Cubic MnFeCo6 from first principles

MnFeCo6 was built from MnFeNi6 (Fm-3m; itself made from Ni3Fe by substitution) by replacing Ni by Co.

Method
PBE: plane-wave DFT (our DFT code), gave the structure
PET-OMat-S: machine-learned potential, relaxed for itself

Computing times, on virtual CPUs of a shared Intel Xeon (Granite Rapids) server
Method | k-points | One run
PBE (our DFT code) | 10×10×10 | 3.3 min on 2 CPUs
PET-OMat-S | n/a | under 1 s on 1 CPU
One run is the wall time to compute the 8-atom cell from scratch, at fixed geometry with those k-points, plus any analysis of its bands, orbitals and charges, which differs between methods.

The density of states is a broadened average over interpolated bands, and can be 20% or more from the value at the Fermi level itself. The formation energy's elemental references include antiferromagnetic fcc Mn. Bulk MnFeCo6 was computed with parallel spins. At its relaxed geometry under PBE, one antiparallel start ends about 50 meV per magnetic atom higher, and no other order was tried.

Structure
data_MnFeCo6
_symmetry_space_group_name_H-M 'Fm-3m'
_symmetry_Int_Tables_number 225
_cell_length_a 7.08
_cell_length_b 7.08
_cell_length_c 7.08
_cell_angle_alpha 90
_cell_angle_beta 90
_cell_angle_gamma 90
loop_
_atom_site_label
_atom_site_fract_x
_atom_site_fract_y
_atom_site_fract_z
Mn1 0 0 0.5
Fe1 0 0 0
Co1 0 0.25 0.25

Properties
Property | PBE | PET-OMat-S
Formation energy (eV/atom) | 0.055 | 0.044
Spin moment per atom (μB) | 1.71 | n/a
Volume per atom (Å³) | 11.09 | 11.03
Bulk modulus (GPa) | 142 | 106
Density of states at E_F (states/eV per atom) | 1.43 | n/a
Shear modulus (GPa) | 79 | 77

It has no band gap in PBE, and the states at the Fermi level are mainly Co d. In Quantum ESPRESSO, PBE gives a spin moment per atom of 1.88 μB and a density of states at E_F of 1.31 states/eV per atom. The force field MEAM disagrees on the bulk modulus, giving 202 GPa.

Stability
At 0 K, PET-OMat-S finds no imaginary vibration in a supercell of 64 atoms. In PBE it is unstable against its elements.